Relaxed structures: Hg4ZnSe4Te

Biaxial strain was applied to Hg4ZnSe4Te in the (001) plane. Positive strain is tensile. Indices refer to the conventional cell of the ordered crystal (Imm2). On the tetragonal axes of the simpler crystal in which Se and Te aren't told apart, (001) is of the type {001}. The atoms and the rest of the lattice relaxed, so that the only stress is the imposed one.

Hg4ZnSe4Te (Imm2), relaxed in PBEsol (VASP):
{"group": "Imm2", "cell": {"a": 4.318, "b": 4.341, "c": 30.649}, "sites": [["Hg", "2b", 0, 0.5, 0.0019], ["Hg", "2b", 0, 0.5, 0.4012], ["Hg", "2b", 0, 0.5, 0.6026], ["Hg", "2b", 0, 0.5, 0.8001], ["Se", "2a", 0, 0, 0.0521], ["Se", "2a", 0, 0, 0.4513], ["Se", "2a", 0, 0, 0.6532], ["Se", "2a", 0, 0, 0.8505], ["Te", "2a", 0, 0, 0.2425], ["Zn", "2b", 0, 0.5, 0.1945]]}

Hg4ZnSe4Te (Imm2), relaxed in GAM (VASP):
{"group": "Imm2", "cell": {"a": 4.496, "b": 4.516, "c": 31.979}, "sites": [["Hg", "2a", 0, 0, 0.0018], ["Hg", "2a", 0, 0, 0.4011], ["Hg", "2a", 0, 0, 0.6024], ["Hg", "2a", 0, 0, 0.7998], ["Se", "2b", 0, 0.5, 0.052], ["Se", "2b", 0, 0.5, 0.4513], ["Se", "2b", 0, 0.5, 0.6534], ["Se", "2b", 0, 0.5, 0.8504], ["Te", "2b", 0, 0.5, 0.2426], ["Zn", "2a", 0, 0, 0.195]]}

Hg4ZnSe4Te (Imm2), -2% biaxial strain in the (001) plane, relaxed in r2SCAN (VASP):
{"group": "Imm2", "cell": {"a": 4.258, "b": 4.284, "c": 31.8}, "sites": [["Hg", "2a", 0, 0, 0.002], ["Hg", "2a", 0, 0, 0.4011], ["Hg", "2a", 0, 0, 0.6028], ["Hg", "2a", 0, 0, 0.7999], ["Se", "2b", 0, 0.5, 0.0522], ["Se", "2b", 0, 0.5, 0.4513], ["Se", "2b", 0, 0.5, 0.6535], ["Se", "2b", 0, 0.5, 0.8503], ["Te", "2b", 0, 0.5, 0.2425], ["Zn", "2a", 0, 0, 0.1946]]}

Hg4ZnSe4Te (Imm2), -2% biaxial strain in the (001) plane, relaxed in PBEsol (VASP):
{"group": "Imm2", "cell": {"a": 4.232, "b": 4.254, "c": 31.53}, "sites": [["Hg", "2a", 0, 0, 0.0019], ["Hg", "2a", 0, 0, 0.4011], ["Hg", "2a", 0, 0, 0.6027], ["Hg", "2a", 0, 0, 0.8], ["Se", "2b", 0, 0.5, 0.0521], ["Se", "2b", 0, 0.5, 0.4512], ["Se", "2b", 0, 0.5, 0.6534], ["Se", "2b", 0, 0.5, 0.8503], ["Te", "2b", 0, 0.5, 0.2427], ["Zn", "2a", 0, 0, 0.1946]]}

Hg4ZnSe4Te (Imm2), -2% biaxial strain in the (001) plane, relaxed in GAM (VASP):
{"group": "Imm2", "cell": {"a": 4.406, "b": 4.426, "c": 32.787}, "sites": [["Hg", "2b", 0, 0.5, 0.0019], ["Hg", "2b", 0, 0.5, 0.4011], ["Hg", "2b", 0, 0.5, 0.6026], ["Hg", "2b", 0, 0.5, 0.7997], ["Se", "2a", 0, 0, 0.0521], ["Se", "2a", 0, 0, 0.4512], ["Se", "2a", 0, 0, 0.6536], ["Se", "2a", 0, 0, 0.8502], ["Te", "2a", 0, 0, 0.2426], ["Zn", "2b", 0, 0.5, 0.195]]}

Hg4ZnSe4Te (Imm2), -1% biaxial strain in the (001) plane, relaxed in r2SCAN (VASP):
{"group": "Imm2", "cell": {"a": 4.302, "b": 4.327, "c": 31.366}, "sites": [["Hg", "2a", 0, 0, 0.0019], ["Hg", "2a", 0, 0, 0.4011], ["Hg", "2a", 0, 0, 0.6028], ["Hg", "2a", 0, 0, 0.7999], ["Se", "2b", 0, 0.5, 0.0521], ["Se", "2b", 0, 0.5, 0.4512], ["Se", "2b", 0, 0.5, 0.6535], ["Se", "2b", 0, 0.5, 0.8503], ["Te", "2b", 0, 0.5, 0.2425], ["Zn", "2a", 0, 0, 0.1946]]}

Hg4ZnSe4Te (Imm2), -1% biaxial strain in the (001) plane, relaxed in PBEsol (VASP):
{"group": "Imm2", "cell": {"a": 4.275, "b": 4.297, "c": 31.098}, "sites": [["Hg", "2b", 0, 0.5, 0.0019], ["Hg", "2b", 0, 0.5, 0.4012], ["Hg", "2b", 0, 0.5, 0.6027], ["Hg", "2b", 0, 0.5, 0.8001], ["Se", "2a", 0, 0, 0.0521], ["Se", "2a", 0, 0, 0.4513], ["Se", "2a", 0, 0, 0.6533], ["Se", "2a", 0, 0, 0.8504], ["Te", "2a", 0, 0, 0.2426], ["Zn", "2b", 0, 0.5, 0.1945]]}

Hg4ZnSe4Te (Imm2), -1% biaxial strain in the (001) plane, relaxed in GAM (VASP):
{"group": "Imm2", "cell": {"a": 4.451, "b": 4.471, "c": 32.392}, "sites": [["Hg", "2a", 0, 0, 0.0018], ["Hg", "2a", 0, 0, 0.4011], ["Hg", "2a", 0, 0, 0.6025], ["Hg", "2a", 0, 0, 0.7998], ["Se", "2b", 0, 0.5, 0.0521], ["Se", "2b", 0, 0.5, 0.4513], ["Se", "2b", 0, 0.5, 0.6535], ["Se", "2b", 0, 0.5, 0.8503], ["Te", "2b", 0, 0.5, 0.2426], ["Zn", "2a", 0, 0, 0.195]]}

Hg4ZnSe4Te (Imm2), +1% biaxial strain in the (001) plane, relaxed in r2SCAN (VASP):
{"group": "Imm2", "cell": {"a": 4.389, "b": 4.415, "c": 30.488}, "sites": [["Hg", "2a", 0, 0, 0.002], ["Hg", "2a", 0, 0, 0.4013], ["Hg", "2a", 0, 0, 0.6027], ["Hg", "2a", 0, 0, 0.8001], ["Se", "2b", 0, 0.5, 0.0521], ["Se", "2b", 0, 0.5, 0.4514], ["Se", "2b", 0, 0.5, 0.6533], ["Se", "2b", 0, 0.5, 0.8506], ["Te", "2b", 0, 0.5, 0.2423], ["Zn", "2a", 0, 0, 0.1943]]}

Hg4ZnSe4Te (Imm2), +1% biaxial strain in the (001) plane, relaxed in PBEsol (VASP):
{"group": "Imm2", "cell": {"a": 4.361, "b": 4.384, "c": 30.211}, "sites": [["Hg", "2a", 0, 0, 0.0019], ["Hg", "2a", 0, 0, 0.4013], ["Hg", "2a", 0, 0, 0.6026], ["Hg", "2a", 0, 0, 0.8002], ["Se", "2b", 0, 0.5, 0.052], ["Se", "2b", 0, 0.5, 0.4513], ["Se", "2b", 0, 0.5, 0.6532], ["Se", "2b", 0, 0.5, 0.8506], ["Te", "2b", 0, 0.5, 0.2425], ["Zn", "2a", 0, 0, 0.1944]]}

Hg4ZnSe4Te (Imm2), +1% biaxial strain in the (001) plane, relaxed in GAM (VASP):
{"group": "Imm2", "cell": {"a": 4.541, "b": 4.561, "c": 31.58}, "sites": [["Hg", "2a", 0, 0, 0.0018], ["Hg", "2a", 0, 0, 0.4012], ["Hg", "2a", 0, 0, 0.6024], ["Hg", "2a", 0, 0, 0.7999], ["Se", "2b", 0, 0.5, 0.052], ["Se", "2b", 0, 0.5, 0.4513], ["Se", "2b", 0, 0.5, 0.6533], ["Se", "2b", 0, 0.5, 0.8505], ["Te", "2b", 0, 0.5, 0.2426], ["Zn", "2a", 0, 0, 0.1949]]}

Hg4ZnSe4Te (Imm2), +2% biaxial strain in the (001) plane, relaxed in r2SCAN (VASP):
{"group": "Imm2", "cell": {"a": 4.432, "b": 4.458, "c": 30.038}, "sites": [["Hg", "2a", 0, 0, 0.002], ["Hg", "2a", 0, 0, 0.4014], ["Hg", "2a", 0, 0, 0.6026], ["Hg", "2a", 0, 0, 0.8001], ["Se", "2b", 0, 0.5, 0.052], ["Se", "2b", 0, 0.5, 0.4514], ["Se", "2b", 0, 0.5, 0.6533], ["Se", "2b", 0, 0.5, 0.8506], ["Te", "2b", 0, 0.5, 0.2423], ["Zn", "2a", 0, 0, 0.1944]]}

Hg4ZnSe4Te (Imm2), +2% biaxial strain in the (001) plane, relaxed in PBEsol (VASP):
{"group": "Imm2", "cell": {"a": 4.404, "b": 4.428, "c": 29.763}, "sites": [["Hg", "2b", 0, 0.5, 0.002], ["Hg", "2b", 0, 0.5, 0.4014], ["Hg", "2b", 0, 0.5, 0.6026], ["Hg", "2b", 0, 0.5, 0.8002], ["Se", "2a", 0, 0, 0.052], ["Se", "2a", 0, 0, 0.4514], ["Se", "2a", 0, 0, 0.6531], ["Se", "2a", 0, 0, 0.8506], ["Te", "2a", 0, 0, 0.2424], ["Zn", "2b", 0, 0.5, 0.1943]]}

Hg4ZnSe4Te (Imm2), +2% biaxial strain in the (001) plane, relaxed in GAM (VASP):
{"group": "Imm2", "cell": {"a": 4.586, "b": 4.607, "c": 31.175}, "sites": [["Hg", "2a", 0, 0, 0.0018], ["Hg", "2a", 0, 0, 0.4013], ["Hg", "2a", 0, 0, 0.6023], ["Hg", "2a", 0, 0, 0.8], ["Se", "2b", 0, 0.5, 0.052], ["Se", "2b", 0, 0.5, 0.4514], ["Se", "2b", 0, 0.5, 0.6532], ["Se", "2b", 0, 0.5, 0.8507], ["Te", "2b", 0, 0.5, 0.2426], ["Zn", "2a", 0, 0, 0.1948]]}

Hg4ZnSe4Te (Imm2), +2% biaxial strain in the (001) plane, other dimensions held, relaxed in r2SCAN (VASP):
{"group": "Imm2", "cell": {"a": 4.432, "b": 4.458, "c": 30.932}, "sites": [["Hg", "2a", 0, 0, 0.0019], ["Hg", "2a", 0, 0, 0.4012], ["Hg", "2a", 0, 0, 0.6026], ["Hg", "2a", 0, 0, 0.8001], ["Se", "2b", 0, 0.5, 0.052], ["Se", "2b", 0, 0.5, 0.4513], ["Se", "2b", 0, 0.5, 0.6533], ["Se", "2b", 0, 0.5, 0.8506], ["Te", "2b", 0, 0.5, 0.2425], ["Zn", "2a", 0, 0, 0.1946]]}

Hg4ZnSe4Te (Imm2), +2% biaxial strain in the (001) plane, other dimensions held, relaxed in PBEsol (VASP):
{"group": "Imm2", "cell": {"a": 4.404, "b": 4.428, "c": 30.649}, "sites": [["Hg", "2b", 0, 0.5, 0.0019], ["Hg", "2b", 0, 0.5, 0.4013], ["Hg", "2b", 0, 0.5, 0.6025], ["Hg", "2b", 0, 0.5, 0.8002], ["Se", "2a", 0, 0, 0.052], ["Se", "2a", 0, 0, 0.4513], ["Se", "2a", 0, 0, 0.653], ["Se", "2a", 0, 0, 0.8506], ["Te", "2a", 0, 0, 0.2427], ["Zn", "2b", 0, 0.5, 0.1945]]}

Hg4ZnSe4Te (Imm2), +2% biaxial strain in the (001) plane, other dimensions held, relaxed in GAM (VASP):
{"group": "Imm2", "cell": {"a": 4.586, "b": 4.607, "c": 31.979}, "sites": [["Hg", "2a", 0, 0, 0.0017], ["Hg", "2a", 0, 0, 0.4012], ["Hg", "2a", 0, 0, 0.6023], ["Hg", "2a", 0, 0, 0.7999], ["Se", "2b", 0, 0.5, 0.052], ["Se", "2b", 0, 0.5, 0.4513], ["Se", "2b", 0, 0.5, 0.6533], ["Se", "2b", 0, 0.5, 0.8506], ["Te", "2b", 0, 0.5, 0.2427], ["Zn", "2a", 0, 0, 0.195]]}
